Relaxed structures: Mo2RhCu5

Superlattices of Mo2RhCu5 and Ta2RhCu5 were built with (100) interfaces. Each has n planes of Mo and then n of Ta, and n was varied. Indices refer to the conventional cell of the ordered crystal (Amm2). On the hexagonal axes of the simpler crystal in which Cu and Rh aren't told apart, (100) is of the type {0001}. Each stands free: its atoms and lattice relaxed, so the two kinds of layer share one in-plane lattice. The two pure crystals are given unstrained, in the same structure.

TaMoRhCu5 (Amm2), 1 + 1 superlattice, relaxed in PBEsol (VASP):
{"group": "Amm2", "cell": {"a": 4.22, "b": 5.473, "c": 9.026}, "sites": [["Cu", "2a", 0, 0, 0.4963], ["Cu", "4d", 0, 0.2355, 0.7591], ["Cu", "4e", 0.5, 0.2328, 0.423], ["Mo", "2b", 0.5, 0, 0.6774], ["Rh", "2b", 0.5, 0, 0.1748], ["Ta", "2a", 0, 0, 0.0131]]}

TaMoRhCu5 (Cm), 2 + 2 superlattice, unstable to distortion according to a learned potential, relaxed in PBEsol (VASP):
{"group": "Cm", "cell": {"a": 9.157, "b": 5.342, "c": 8.522, "beta": 90.04}, "sites": [["Cu", "2a", 0.0034, 0.5, 0.501], ["Cu", "2a", 0.0077, 0.5, 0.9986], ["Cu", "4b", 0.0794, 0.2588, 0.7484], ["Cu", "4b", 0.0802, 0.2552, 0.2518], ["Cu", "4b", 0.2349, 0.2382, 0.998], ["Cu", "4b", 0.2351, 0.2378, 0.5016], ["Mo", "2a", 0.3289, 0, 0.7508], ["Mo", "2a", 0.4813, 0.5, 0.5011], ["Rh", "2a", 0.3288, 0.5, 0.2514], ["Rh", "2a", 0.3288, 0.5, 0.7492], ["Ta", "2a", 0.3304, 0, 0.249], ["Ta", "2a", 0.48, 0.5, 0.9993]]}

Ta2RhCu5 (Amm2), unstable to distortion according to a learned potential, relaxed in PBEsol (VASP):
{"group": "Amm2", "cell": {"a": 4.281, "b": 5.373, "c": 9.251}, "sites": [["Cu", "2a", 0, 0, 0.4886], ["Cu", "4d", 0, 0.2343, 0.7667], ["Cu", "4e", 0.5, 0.2473, 0.4193], ["Rh", "2b", 0.5, 0, 0.176], ["Ta", "2a", 0, 0, 0.0236], ["Ta", "2b", 0.5, 0, 0.6654]]}
